CrPtSe4 (P2/m)

CrPtSe4 was derived from CrPtTe4 (P2/m; itself made from PtTe2 by substitution) by replacing Te by Se.

How was it computed?
We optimised the atoms and lattice with plane-wave rev-vdW-DF2 in VASP, keeping the symmetry.

Computing times, on virtual CPUs of a shared server
Method | k-points | One run
rev-vdW-DF2 (VASP) | 7×9×5 | 2.2 min on 4 CPUs
r2SCAN (VASP) | 7×9×5 | 4.7 min on 4 CPUs
One run is the wall time to compute the 6-atom cell from scratch, at fixed geometry with those k-points, plus any analysis of its bands, orbitals and charges, which differs between methods.

The density of states is a broadened average over interpolated bands, and can be 20% or more from the value at the Fermi level itself. Bulk CrPtSe4 was computed with parallel spins. At its relaxed geometry under rev-vdW-DF2, one antiparallel start ends about 50 meV per magnetic atom higher, and no other order was tried.

Where are the atoms?
data_CrPtSe4
_symmetry_space_group_name_H-M 'P2/m'
_symmetry_Int_Tables_number 10
_cell_length_a 5.27
_cell_length_b 3.694
_cell_length_c 6.287
_cell_angle_alpha 90
_cell_angle_beta 90.34
_cell_angle_gamma 90
loop_
_atom_site_label
_atom_site_fract_x
_atom_site_fract_y
_atom_site_fract_z
Cr1 0 0.5 0
Se1 0.258 0.5 0.6683
Se2 0.2616 0 0.1597
Pt1 0 0 0.5

What does the calculation predict?
Property | rev-vdW-DF2
Formation energy (eV/atom) | −0.379
Spin moment per atom (μB) | 0.42
Volume per atom (Å³) | 20.40
Density of states at E_F (states/eV per atom) | 0.43

It has no band gap in rev-vdW-DF2, and the states at the Fermi level are mainly Se p and Cr d.